Relaxed structures: Cu2HgSiO4

A uniaxial stress strained Cu2HgSiO4 along [010]. Positive strain is tensile. The atoms and the rest of the lattice relaxed, so that the only stress is the imposed one.

Cu2HgSiO4 (Pmn21), relaxed in BEEF-vdW (VASP):
{"group": "Pmn2_1", "cell": {"a": 6.62, "b": 5.358, "c": 5.783}, "sites": [["Cu", "4b", 0.204, 0.2013, 0.5137], ["Hg", "2a", 0, 0.6597, 0.529], ["O", "2a", 0, 0.2275, 0.2602], ["O", "2a", 0, 0.6119, 0.9544], ["O", "4b", 0.2025, 0.1763, 0.8628], ["Si", "2a", 0, 0.3043, 0.9868]]}

Cu2HgSiO4 (Pmn21), relaxed in optB88-vdW (SIESTA):
{"group": "Pmn2_1", "cell": {"a": 6.575, "b": 5.185, "c": 5.772}, "sites": [["Cu", "4b", 0.2061, 0.1984, 0.5145], ["Hg", "2a", 0, 0.6606, 0.5331], ["O", "2a", 0, 0.226, 0.2614], ["O", "2a", 0, 0.6274, 0.9514], ["O", "4b", 0.2056, 0.1745, 0.861], ["Si", "2a", 0, 0.3072, 0.9865]]}

Cu2HgSiO4 (Pmn21), -0.75% uniaxial strain along [010], relaxed in r2SCAN (VASP):
{"group": "Pmn2_1", "cell": {"a": 6.508, "b": 5.135, "c": 5.727}, "sites": [["Cu", "4b", 0.2007, 0.1971, 0.5145], ["Hg", "2a", 0, 0.66, 0.532], ["O", "2a", 0, 0.2244, 0.2591], ["O", "2a", 0, 0.6239, 0.9555], ["O", "4b", 0.2043, 0.1749, 0.8609], ["Si", "2a", 0, 0.306, 0.9861]]}

Cu2HgSiO4 (Pmn21), -0.75% uniaxial strain along [010], relaxed in PBEsol (GPAW):
{"group": "Pmn2_1", "cell": {"a": 6.474, "b": 5.103, "c": 5.75}, "sites": [["Cu", "4b", 0.1989, 0.1978, 0.5162], ["Hg", "2a", 0, 0.667, 0.5383], ["O", "2a", 0, 0.2336, 0.2599], ["O", "2a", 0, 0.6341, 0.9497], ["O", "4b", 0.2076, 0.1755, 0.8595], ["Si", "2a", 0, 0.3107, 0.984]]}

Cu2HgSiO4 (Pmn21), -0.75% uniaxial strain along [010], relaxed in BEEF-vdW (VASP):
{"group": "Pmn2_1", "cell": {"a": 6.639, "b": 5.32, "c": 5.788}, "sites": [["Cu", "4b", 0.2032, 0.2009, 0.5138], ["Hg", "2a", 0, 0.6628, 0.53], ["O", "2a", 0, 0.2284, 0.26], ["O", "2a", 0, 0.615, 0.9543], ["O", "4b", 0.202, 0.1771, 0.8625], ["Si", "2a", 0, 0.3053, 0.9868]]}

Cu2HgSiO4 (Pmn21), -0.75% uniaxial strain along [010], relaxed in optB88-vdW (SIESTA):
{"group": "Pmn2_1", "cell": {"a": 6.596, "b": 5.146, "c": 5.777}, "sites": [["Cu", "4b", 0.2053, 0.1985, 0.5145], ["Hg", "2a", 0, 0.6642, 0.5342], ["O", "2a", 0, 0.2266, 0.2612], ["O", "2a", 0, 0.6309, 0.9517], ["O", "4b", 0.2049, 0.1757, 0.8605], ["Si", "2a", 0, 0.3084, 0.9865]]}

Cu2HgSiO4 (Pmn21), -1.5% uniaxial strain along [010], relaxed in r2SCAN (VASP):
{"group": "Pmn2_1", "cell": {"a": 6.529, "b": 5.097, "c": 5.731}, "sites": [["Cu", "4b", 0.2002, 0.1973, 0.5145], ["Hg", "2a", 0, 0.6636, 0.533], ["O", "2a", 0, 0.225, 0.259], ["O", "2a", 0, 0.6271, 0.9555], ["O", "4b", 0.2036, 0.1757, 0.8604], ["Si", "2a", 0, 0.3069, 0.9861]]}

Cu2HgSiO4 (Pmn21), -1.5% uniaxial strain along [010], relaxed in PBEsol (GPAW):
{"group": "Pmn2_1", "cell": {"a": 6.494, "b": 5.064, "c": 5.755}, "sites": [["Cu", "4b", 0.1984, 0.1978, 0.5162], ["Hg", "2a", 0, 0.6702, 0.5392], ["O", "2a", 0, 0.234, 0.2597], ["O", "2a", 0, 0.6373, 0.9501], ["O", "4b", 0.207, 0.1765, 0.859], ["Si", "2a", 0, 0.3117, 0.984]]}

Cu2HgSiO4 (Pmn21), -1.5% uniaxial strain along [010], relaxed in BEEF-vdW (VASP):
{"group": "Pmn2_1", "cell": {"a": 6.659, "b": 5.28, "c": 5.793}, "sites": [["Cu", "4b", 0.2026, 0.2004, 0.5138], ["Hg", "2a", 0, 0.6657, 0.5308], ["O", "2a", 0, 0.2289, 0.2598], ["O", "2a", 0, 0.618, 0.9543], ["O", "4b", 0.2014, 0.1777, 0.8621], ["Si", "2a", 0, 0.3062, 0.9868]]}

Cu2HgSiO4 (Pmn21), -1.5% uniaxial strain along [010], relaxed in optB88-vdW (SIESTA):
{"group": "Pmn2_1", "cell": {"a": 6.618, "b": 5.107, "c": 5.782}, "sites": [["Cu", "4b", 0.2041, 0.1984, 0.5146], ["Hg", "2a", 0, 0.6689, 0.5357], ["O", "2a", 0, 0.2277, 0.2609], ["O", "2a", 0, 0.6345, 0.9518], ["O", "4b", 0.2043, 0.1771, 0.8598], ["Si", "2a", 0, 0.3097, 0.9864]]}

Cu2HgSiO4 (Pmn21), -2.25% uniaxial strain along [010], relaxed in r2SCAN (VASP):
{"group": "Pmn2_1", "cell": {"a": 6.551, "b": 5.058, "c": 5.735}, "sites": [["Cu", "4b", 0.1997, 0.1977, 0.5145], ["Hg", "2a", 0, 0.6671, 0.5339], ["O", "2a", 0, 0.2256, 0.2589], ["O", "2a", 0, 0.6302, 0.9556], ["O", "4b", 0.203, 0.1766, 0.8599], ["Si", "2a", 0, 0.3077, 0.9861]]}

Cu2HgSiO4 (Pmn21), -2.25% uniaxial strain along [010], relaxed in PBEsol (GPAW):
{"group": "Pmn2_1", "cell": {"a": 6.516, "b": 5.026, "c": 5.76}, "sites": [["Cu", "4b", 0.1979, 0.1977, 0.5161], ["Hg", "2a", 0, 0.6732, 0.54], ["O", "2a", 0, 0.2342, 0.2596], ["O", "2a", 0, 0.6405, 0.9504], ["O", "4b", 0.2064, 0.1776, 0.8586], ["Si", "2a", 0, 0.3125, 0.9841]]}

Cu2HgSiO4 (Pmn21), -2.25% uniaxial strain along [010], relaxed in BEEF-vdW (VASP):
{"group": "Pmn2_1", "cell": {"a": 6.68, "b": 5.24, "c": 5.797}, "sites": [["Cu", "4b", 0.2021, 0.2001, 0.5139], ["Hg", "2a", 0, 0.6687, 0.5315], ["O", "2a", 0, 0.2293, 0.2596], ["O", "2a", 0, 0.6211, 0.9544], ["O", "4b", 0.2008, 0.1783, 0.8617], ["Si", "2a", 0, 0.3071, 0.9868]]}

Cu2HgSiO4 (Pmn21), -2.25% uniaxial strain along [010], relaxed in optB88-vdW (SIESTA):
{"group": "Pmn2_1", "cell": {"a": 6.644, "b": 5.068, "c": 5.784}, "sites": [["Cu", "4b", 0.2037, 0.199, 0.5144], ["Hg", "2a", 0, 0.6721, 0.5364], ["O", "2a", 0, 0.2276, 0.2608], ["O", "2a", 0, 0.6375, 0.9524], ["O", "4b", 0.2037, 0.178, 0.8593], ["Si", "2a", 0, 0.3104, 0.9864]]}

Cu2HgSiO4 (Pmn21), -2.25% uniaxial strain along [010], other dimensions held, relaxed in r2SCAN (VASP):
{"group": "Pmn2_1", "cell": {"a": 6.488, "b": 5.058, "c": 5.72}, "sites": [["Cu", "4b", 0.1999, 0.1976, 0.5147], ["Hg", "2a", 0, 0.6655, 0.535], ["O", "2a", 0, 0.2255, 0.2585], ["O", "2a", 0, 0.6297, 0.9556], ["O", "4b", 0.2043, 0.1755, 0.8596], ["Si", "2a", 0, 0.3074, 0.9858]]}

Cu2HgSiO4 (Pmn21), -2.25% uniaxial strain along [010], other dimensions held, relaxed in PBEsol (GPAW):
{"group": "Pmn2_1", "cell": {"a": 6.453, "b": 5.026, "c": 5.745}, "sites": [["Cu", "4b", 0.1985, 0.1972, 0.5161], ["Hg", "2a", 0, 0.6708, 0.5408], ["O", "2a", 0, 0.2335, 0.2593], ["O", "2a", 0, 0.64, 0.9508], ["O", "4b", 0.2076, 0.1765, 0.8583], ["Si", "2a", 0, 0.3123, 0.9839]]}

Cu2HgSiO4 (Pmn21), -2.25% uniaxial strain along [010], other dimensions held, relaxed in BEEF-vdW (VASP):
{"group": "Pmn2_1", "cell": {"a": 6.62, "b": 5.24, "c": 5.782}, "sites": [["Cu", "4b", 0.203, 0.1996, 0.5137], ["Hg", "2a", 0, 0.6655, 0.5319], ["O", "2a", 0, 0.2279, 0.2594], ["O", "2a", 0, 0.6201, 0.9549], ["O", "4b", 0.202, 0.1771, 0.8616], ["Si", "2a", 0, 0.3063, 0.9867]]}

Cu2HgSiO4 (Pmn21), -2.25% uniaxial strain along [010], other dimensions held, relaxed in optB88-vdW (SIESTA):
{"group": "Pmn2_1", "cell": {"a": 6.575, "b": 5.068, "c": 5.773}, "sites": [["Cu", "4b", 0.2039, 0.1985, 0.5146], ["Hg", "2a", 0, 0.6705, 0.5378], ["O", "2a", 0, 0.2271, 0.2602], ["O", "2a", 0, 0.6369, 0.9526], ["O", "4b", 0.2049, 0.177, 0.8588], ["Si", "2a", 0, 0.3101, 0.9861]]}
